Magnetic moments of Na3LiFeO3 (Cc)

The starting structure is that of Na4FeO3 (Cc), with the Na on one of its sites replaced by Li.

VASP relaxed the atoms and the lattice in PBE+U, with PBE PAW potentials (Li_sv, O, Na_pv, Fe_pv), a 520 eV cutoff, Gaussian smearing of 0.05 eV, U = 5.3 eV on Fe d and 5×5×3 k-points along the computed cell's own vectors. r2SCAN was run once at that geometry, with no U, from the same starting spins. The spins are collinear and spin–orbit coupling is left out, so no moment has an orbital part. An atom's moment is the part within a sphere round it, so the atoms' moments needn't add up to the cell's. In a test, such moments on V to Ni lay typically 0.2 to 0.4 μB from measured ordered moments. In a test, a search of spin orders like the one below ended with antiparallel spins for three in four known antiferromagnets, and with parallel ones for seven in eight ferromagnets.

Computing times, on virtual CPUs of a shared Intel Xeon server
Method | k-points | Work | Runs | Total CPU time
PBE+U (VASP) | 5×5×3 | 1 cell of 16 atoms, relaxed | 5 | 66 min
r2SCAN (VASP) | 5×5×3 | 1 cell of 16 atoms, fixed geometry | 1 | 50 min
A total includes any relaxation, mostly from another method's geometry, and further runs for band edges, spin states, other properties or references, whose cells and meshes can differ.

The PBE+U formation energy is against the pure elements, each relaxed by the same method but with no U on Fe. It includes the fitted corrections of Wang et al. (2021) that the Materials Project uses: −0.687 eV for each O and −2.256 eV for each Fe. In a test on known compounds, such values lay typically 0.05 eV per atom from measured enthalpies, and over 0.18 in one case of ten. It doesn't show whether the crystal is stable against other compounds.

The crystal is monoclinic (Cc). Its 16-atom cell in fractional coordinates:
a, b, c = 6.042, 6.042, 8.385 Å; α, β, γ = 113.39°, 113.39°, 55.76°
Li 0.2614 0.9845 0.9261
Li 0.9845 0.2614 0.4261
O 0.9091 0.0015 0.8186
O 0.2995 0.3008 0.5905
O 0.3008 0.2995 0.0905
O 0.0015 0.9091 0.3186
O 0.6868 0.6067 0.3546
O 0.6067 0.6868 0.8546
Na 0.738 0.0421 0.0434
Na 0.0835 0.518 0.8389
Na 0.518 0.0835 0.3389
Na 0.8573 0.5387 0.1275
Na 0.0421 0.738 0.5434
Na 0.5387 0.8573 0.6275
Fe 0.6135 0.34 0.7521
Fe 0.34 0.6135 0.2521

Spin moments in μB, in the same order of atoms:
PBE+U: 0.00 0.00 0.08 0.09 −0.09 −0.08 −0.08 0.08 0.00 0.00 0.00 0.00 0.00 0.00 3.68 −3.68
r2SCAN: 0.00 0.00 0.15 0.15 −0.15 −0.15 −0.14 0.14 0.00 0.00 0.00 0.00 0.00 0.00 3.54 −3.54

Property | Method and value
Net spin moment of the 16-atom cell | PBE+U gives 0.00 μB, r2SCAN gives 0.00 μB
Formation energy | PBE+U gives −1.654 eV/atom
Volume | PBE+U gives 14.13 Å³ per atom

In PBE+U the state given has antiparallel spins that cancel, and a gap at the computed k-points. Its spins started with sizes of 5 μB on Fe. The crystal was first relaxed from a start with parallel spins, and one other pattern of signs was then tried at that geometry. That lay 2 meV per atom of Fe below the first state, so it was relaxed in its turn and is the one given. The first had parallel spins, with a net moment of 8.00 μB for this cell. So small a difference leaves the true order open. The relaxation kept the symmetry of the atoms and their starting spins. Any distortions of under 0.02 Å were then averaged out.